Crystal record: Ga6PSb4As (C2)

This crystal was modelled from Ga6PAs5 (C2; itself made from GaAs by substitution) by replacing 80% of the As by Sb in an ordered pattern.

Method
HSE06: hybrid DFT (our DFT code), gave the structure
r2SCAN: meta-GGA DFT (our DFT code), relaxed for itself
PET-OMat-S: machine-learned potential, relaxed for itself

Computing times, on virtual CPUs of a shared AMD EPYC server
Method | k-points | One run
HSE06 (our DFT code) | 6×6×4 | 95 s on 8 CPUs
HSE06 (VASP) | 3×3×2 | not given
r2SCAN (our DFT code) | 6×6×4 | 3.5 min on 1 CPU
HLE17 (VASP) | 6×6×4 | not given
PBE0-1/3 (our DFT code) | 3×3×2 | 80 s on 2 CPUs
PET-OMat-S | n/a | under 1 s on 1 CPU
One run is the wall time to compute the 12-atom cell from scratch, at fixed geometry with those k-points, plus any analysis of its bands, orbitals and charges, which differs between methods. Semilocal runs correct the energies, forces and stresses of HSE06 (VASP) and PBE0-1/3 (our DFT code) for a coarse k-mesh, and a single run's time leaves them out.

Spin-orbit coupling is left out of the properties listed below, though the crystal holds Sb. The formation energy's elemental references include orthorhombic P. A review of the runs doubts the band gap from LDA (CP2K) and LDA (VASP), as the result may owe much to the strain of another method's geometry.

Structure
The crystal is monoclinic, C2 (No. 5), with a = 13.298 Å, b = 5.944 Å, c = 8.415 Å, β = 108.4°. Its sites are P 2a (0, 0.249, 0); Ga 4c (0.0004, 0.026, 0.756), 4c (0.1572, 0.491, 0.579), 4c (0.1540, 0.481, 0.076); As 2b (0, 0.248, 1/2); Sb 4c (0.3343, 0.251, 0.165), 4c (0.1650, 0.751, 0.330).

Properties
Property | Method and value
Band gap (eV) | HSE06 gives 0.76, r2SCAN gives 0.44
Formation energy (eV/atom) | HSE06 gives −0.301, r2SCAN gives −0.290, PET-OMat-S gives −0.195
Volume per atom (Å³) | HSE06 gives 26.29, r2SCAN gives 26.18, PET-OMat-S gives 27.24
Bulk modulus (GPa) | PET-OMat-S gives 50

In HSE06 the gap is direct; the valence edge is mainly Sb p; the conduction edge is mainly Ga s and Sb s. PBE0-1/3 typically makes a semiconductor's gap 1.1 eV too wide. The hybrid PBE0-1/3 in our DFT code disagrees on the band gap, giving 1.99 eV. Local-orbital LDA in the program CP2K disagrees on the band gap, giving 0.00 eV.

Stability
At 0 K, PBEsol in our DFT code finds no imaginary vibration at the zone centre. Its HSE06 energy of mixing from Ga6PAs5 and Ga6PSb5 in the C2 structure is +9 meV/atom.